Tetragonal CoNi4Si10 from first principles

The starting structure is that of NiSi2 (Fm-3m), with 1/5 of the Ni replaced by Co in one ordered arrangement.

r2SCAN: meta-GGA DFT (VASP), gave the structure
PBEsol: plane-wave DFT (VASP), relaxed for itself
PET-OMat-S: machine-learned potential, relaxed for itself

Computing times, on virtual CPUs of a shared Intel Xeon server
Method | k-points | One run
r2SCAN (VASP) | 7×7×7 | 4.2 min on 8 CPUs
PBEsol (VASP) | 7×7×7 | 2.6 min on 2 CPUs
rSCAN (VASP) | 7×7×7 | 16 min on 2 CPUs
PET-OMat-S | n/a | under 1 s on 1 CPU
One run is the wall time to compute the 15-atom cell from scratch, at fixed geometry with those k-points, plus any analysis of its bands, orbitals and charges, which differs between methods.

The properties listed below are for a state with no moment on Co or Ni. The density of states is a broadened average over interpolated bands, and can be 20% or more from the value at the Fermi level itself. The k-mesh alone can make changes of about 3% in the density of states, so its trend here is hardly resolved.

data_CoNi4Si10
_symmetry_space_group_name_H-M 'I4/m'
_symmetry_Int_Tables_number 87
_cell_length_a 8.453
_cell_length_b 8.453
_cell_length_c 5.358
_cell_angle_alpha 90
_cell_angle_beta 90
_cell_angle_gamma 90
loop_
_atom_site_label
_atom_site_fract_x
_atom_site_fract_y
_atom_site_fract_z
Si1 0.0999 0.1983 0.2509
Si2 0 0.5 0.25
Co1 0 0 0.5
Ni1 0.301 0.0997 0

Property | Method and value
Formation energy (eV/atom) | r2SCAN gives −0.392, PBEsol gives −0.502, PET-OMat-S gives −0.390
Volume per atom (Å³) | r2SCAN gives 12.76, PBEsol gives 12.83, PET-OMat-S gives 13.14
Bulk modulus (GPa) | PET-OMat-S gives 144
Density of states within 0.4 eV of E_F (states/eV per atom) | r2SCAN gives 0.20, PBEsol gives 0.23
Highest phonon at Γ (cm⁻¹) | PET-OMat-S gives 379

It has no band gap in r2SCAN. The tight-binding model GFN1-xTB disagrees on the volume per atom, giving 14.84 Å³.

At 0 K, local-orbital LDA in the program CP2K finds no imaginary vibration at the zone centre.